Relaxed structures: Au3Cu5Sn8

In Au3Cu5Sn8, one Sn atom in 16 (site 3 of 4) was replaced by In or Pb. All runs used one cell of 32 atoms, in which the atoms and the lattice relaxed.

Au3Cu5Sn8 (P2/m), relaxed in PBEsol:
{"group": "P2/m", "cell": {"a": 5.183, "b": 4.189, "c": 14.612, "beta": 90.16}, "sites": [["Au", "1c", 0, 0, 0.5], ["Au", "2n", 0.0006, 0.5, 0.7518], ["Cu", "1a", 0, 0, 0], ["Cu", "1d", 0.5, 0, 0], ["Cu", "1g", 0.5, 0, 0.5], ["Cu", "2n", 0.4997, 0.5, 0.2441], ["Sn", "2m", 0.2653, 0, 0.1598], ["Sn", "2m", 0.2766, 0, 0.668], ["Sn", "2n", 0.2514, 0.5, 0.9233], ["Sn", "2n", 0.2724, 0.5, 0.4139]]}

In substituting for Sn (site 3 of 4) in Au3Cu5Sn8 (P2/m), 1 in 16, relaxed in r2SCAN:
32
Lattice="-5.2224 4.2046 0.0056 5.2224 4.2046 -0.0056 0.0156 -4.2046 -14.6584" pbc="T T T"
Sn -1.296 -2.102 -13.522
Sn -1.302 2.102 -13.539
Sn -3.817 0.002 -12.313
Sn 1.405 -0.002 -12.318
Cu -2.599 2.102 -11.084
Cu 2.621 2.102 -11.075
Au 0.013 -2.102 -11
Au 0.007 2.102 -11.028
Sn -1.445 0.002 -9.784
Sn -1.445 4.203 -9.784
Sn -3.748 2.102 -8.58
Sn 1.407 2.102 -8.59
Au 0 -0.012 -7.332
Cu 2.613 0.019 -7.335
Au 0 4.217 -7.332
Cu 2.613 4.186 -7.335
In -1.418 2.102 -6.068
Sn 3.802 2.102 -6.063
Sn 1.457 0 -4.875
Sn 1.457 4.205 -4.875
Cu -2.612 2.102 -3.575
Au 0.009 2.102 -3.644
Cu 2.615 2.102 -3.573
Au 0.005 6.307 -3.634
Sn -1.388 4.196 -2.353
Sn 3.835 4.214 -2.358
Sn 1.324 2.102 -1.12
Sn 1.316 6.307 -1.125
Cu 0.001 0.005 -0.001
Cu -2.606 4.198 0
Cu 0.001 4.2 -0.001
Cu 2.616 4.211 -0.006

In substituting for Sn (site 3 of 4) in Au3Cu5Sn8 (P2/m), 1 in 16, relaxed in PBEsol:
32
Lattice="-5.1872 4.1815 0.0055 5.1872 4.1815 -0.0055 0.0152 -4.1815 -14.5879" pbc="T T T"
Sn -1.286 -2.091 -13.46
Sn -1.291 2.091 -13.474
Sn -3.797 0.002 -12.255
Sn 1.39 -0.002 -12.261
Au 0.013 -2.091 -10.952
Cu -2.581 2.091 -11.031
Au 0.008 2.091 -10.975
Cu 2.603 2.091 -11.025
Sn -1.427 0 -9.737
Sn -1.427 4.181 -9.737
Sn -3.734 2.091 -8.538
Sn 1.393 2.091 -8.548
Au 0 -0.011 -7.296
Cu 2.596 0.017 -7.299
Au 0 4.193 -7.296
Cu 2.596 4.164 -7.299
In -1.404 2.091 -6.04
Sn 3.782 2.091 -6.032
Sn 1.44 -0.002 -4.853
Sn 1.44 4.183 -4.853
Cu -2.593 2.091 -3.557
Au 0.009 2.091 -3.626
Cu 2.597 2.091 -3.555
Au 0.005 6.272 -3.614
Sn -1.373 4.174 -2.337
Sn 3.815 4.189 -2.343
Sn 1.311 2.091 -1.117
Sn 1.306 6.272 -1.118
Cu 0.001 0.004 -0.001
Cu -2.589 4.177 0
Cu 0.001 4.177 -0.001
Cu 2.598 4.186 -0.005

Pb substituting for Sn (site 3 of 4) in Au3Cu5Sn8 (P2/m), 1 in 16, relaxed in r2SCAN:
32
Lattice="-5.2245 4.2201 0.007 5.2245 4.2201 -0.007 0.0194 -4.2201 -14.7398" pbc="T T T"
Cu -5.204 0.001 -14.725
Cu -2.587 -0.01 -14.727
Cu 0.021 -0.001 -14.732
Cu 2.637 0.01 -14.734
Sn -1.292 -2.11 -13.607
Sn -1.295 2.11 -13.611
Sn -3.815 -0.003 -12.38
Sn 1.409 0.003 -12.387
Cu -2.593 2.11 -11.166
Au 0.017 -2.11 -11.089
Au 0.007 2.11 -11.1
Cu 2.626 2.11 -11.147
Sn -1.436 -0.009 -9.857
Sn -1.436 4.229 -9.857
Sn -3.726 2.11 -8.68
Sn 1.381 2.11 -8.663
Au 0.022 -0.083 -7.408
Cu 2.614 0.072 -7.408
Cu 2.614 4.148 -7.408
Au 0.022 4.303 -7.408
Pb -1.42 2.11 -6.096
Sn 3.797 2.11 -6.084
Sn 1.435 0.013 -4.893
Sn 1.435 4.207 -4.893
Au 0.007 6.33 -3.653
Au 0.024 2.11 -3.577
Cu 2.623 2.11 -3.584
Cu -2.621 2.11 -3.534
Sn 3.835 4.219 -2.352
Sn -1.39 4.221 -2.345
Sn 1.334 2.11 -1.092
Sn 1.303 6.33 -1.116

Pb substituting for Sn (site 3 of 4) in Au3Cu5Sn8 (P2/m), 1 in 16, relaxed in PBEsol:
32
Lattice="-5.1878 4.1968 0.0072 5.1878 4.1968 -0.0072 0.0199 -4.1968 -14.6633" pbc="T T T"
Cu -2.57 -0.009 -14.65
Cu 0.021 -0.001 -14.656
Cu 2.618 0.009 -14.658
Cu -5.167 0.001 -14.648
Sn -1.281 -2.098 -13.537
Sn -1.282 2.098 -13.54
Sn -3.794 -0.004 -12.316
Sn 1.394 0.004 -12.323
Cu -2.574 2.098 -11.109
Cu 2.608 2.098 -11.09
Au 0.019 -2.098 -11.034
Au 0.009 2.098 -11.041
Sn -1.417 -0.009 -9.807
Sn -1.417 4.206 -9.807
Sn -3.704 2.098 -8.633
Sn 1.367 2.098 -8.612
Au 0.022 -0.083 -7.369
Cu 2.599 0.068 -7.369
Cu 2.599 4.129 -7.369
Au 0.022 4.279 -7.369
Pb -1.401 2.098 -6.066
Sn 3.773 2.098 -6.051
Sn 1.418 0.012 -4.87
Sn 1.418 4.185 -4.87
Au 0.021 2.098 -3.559
Cu 2.602 2.098 -3.566
Au 0.006 6.295 -3.632
Cu -2.601 2.098 -3.519
Sn -1.376 4.2 -2.33
Sn 3.812 4.194 -2.337
Sn 1.321 2.098 -1.09
Sn 1.292 6.295 -1.113
